Crystal record: WMo2N3 (P-3m1)

The starting structure is that of MoN (P6_3/mmc), with 1/3 of the Mo replaced by W in one ordered arrangement.

Structure relaxed by PBEsol in the program VASP. Relaxed separately: the machine-learned potential PET-OMAD-S.

Computing times, on virtual CPUs of a shared server
Method | k-points | One run
PBEsol (VASP) | 14×14×2 | 5.2 min on 1 CPU
r2SCAN (VASP) | 14×14×2 | 7.4 min on 2 CPUs
PET-OMAD-S | n/a | under 1 s on 1 CPU
One run is the wall time to compute the 12-atom cell from scratch, at fixed geometry with those k-points, plus any analysis of its bands, orbitals and charges, which differs between methods.

A machine-learned potential finds that this structure, once disturbed, distorts and gains at least 9 meV per atom. The density of states is a broadened average over interpolated bands, and can be 20% or more from the value at the Fermi level itself.

Method | Formation energy (eV/atom) | Volume per atom (Å³) | Bulk modulus (GPa) | Density of states within 0.4 eV of E_F (states/eV per atom)
PBEsol | −0.562 | 9.86 | n/a | 0.45
PET-OMAD-S | −0.550 | 9.85 | 353 | n/a

It has no band gap in PBEsol, and the states at the Fermi level are mainly Mo d and W d.

At 0 K, PET-OMAD-S finds it unstable, with imaginary vibration in a supercell of 48 atoms (down to 149i cm⁻¹).

The crystal is trigonal (P-3m1). Its primitive cell in POSCAR format:
WMo2N3
1.0
-1.4148 2.4506 0
-1.4148 -2.4506 0
0 0 17.0551
N Mo W
6 4 2
Direct
0.6667 0.3333 0.7501
0.3333 0.6667 0.9169
0.6667 0.3333 0.0831
0.3333 0.6667 0.2499
0.6667 0.3333 0.4161
0.3333 0.6667 0.5839
0 0 0.8346
0 0 0
0 0 0.1654
0 0 0.5
0 0 0.6672
0 0 0.3328